Tetragonal BaCaLa2Au from first principles

This crystal was built from BaCaLa2Ir (P4/mmm) by replacing Ir by Au.

Method
Structure relaxed by r2SCAN in our DFT code. Relaxed separately: PBEsol (our DFT code).

Computing times, on virtual CPUs of a shared AMD EPYC server
Method | k-points | One run
r2SCAN (our DFT code) | 7×7×6 | 49 s on 1 CPU
r2SCAN (VASP) | 7×7×6 | not given
PBEsol (our DFT code) | 7×7×6 | 32 s on 1 CPU
LAK (VASP) | 7×7×6 | not given
mBEEF (VASP) | 7×7×6 | not given
HSE06 (our DFT code) | 6×6×5 | 51 s on 4 CPUs
One run is the wall time to compute the 5-atom cell from scratch, at fixed geometry with those k-points, plus any analysis of its bands, orbitals and charges, which differs between methods.

The plasma energy is the unscreened one, from the bands' slopes on the Fermi surface, which was sampled on a fine grid of its own, and not on the k-mesh. It is not the plasmon's energy, which is shifted by transitions between bands. Among metals that have been measured, Drude fits to optical data mostly come within 10% of such values for simple and noble metals. They are up to about 40% lower for transition metals and their compounds, and lower still for strongly correlated ones. The mean over directions is a root mean square. Spin-orbit coupling can matter with Au: in tests on metals with 5d elements, it lowered the plasma energy by 5% typically and 17% at most. The product ρλ of resistivity and mean free path follows from the Fermi surface alone, which was sampled on a fine grid of its own, and not on the k-mesh. It assumes one mean free path λ for all electrons, and gives neither ρ nor λ by itself. The smaller it is, the less resistivity a thin film's or wire's surfaces add. As a guide to real films it is rough: among metals that have been measured, fits to resistivity against thickness match it for some, and are larger for most, at times tenfold. The mean over directions is a harmonic one. Spin-orbit coupling can matter with Au: in tests on W and Pt, it raised ρλ by 10 to 25%.

Structure
data_BaCaLa2Au
_symmetry_space_group_name_H-M 'P4/mmm'
_symmetry_Int_Tables_number 123
_cell_length_a 5.964
_cell_length_b 5.964
_cell_length_c 5.944
_cell_angle_alpha 90
_cell_angle_beta 90
_cell_angle_gamma 90
loop_
_atom_site_label
_atom_site_fract_x
_atom_site_fract_y
_atom_site_fract_z
Ca1 0.5 0.5 0
Ba1 0 0 0
La1 0 0.5 0.5
Au1 0.5 0.5 0.5

Properties
Property | Method and value
Formation energy (eV/atom) | r2SCAN gives −0.243, PBEsol gives −0.167
Volume per atom (Å³) | r2SCAN gives 42.29, PBEsol gives 40.19
Drude plasma energy (mean over directions), in eV | r2SCAN gives 2.64
Resistivity times mean free path, ρλ (mean over directions), in 10⁻¹⁶ Ω m² | r2SCAN gives 22.5

It has no band gap in r2SCAN. It has none in HSE06 either. LDA in the program GPAW has no result, as it didn't converge within the allowed steps.

Stability
At 0 K, PBEsol finds an imaginary vibration in a supercell of 40 atoms, which may only come from too few k-points.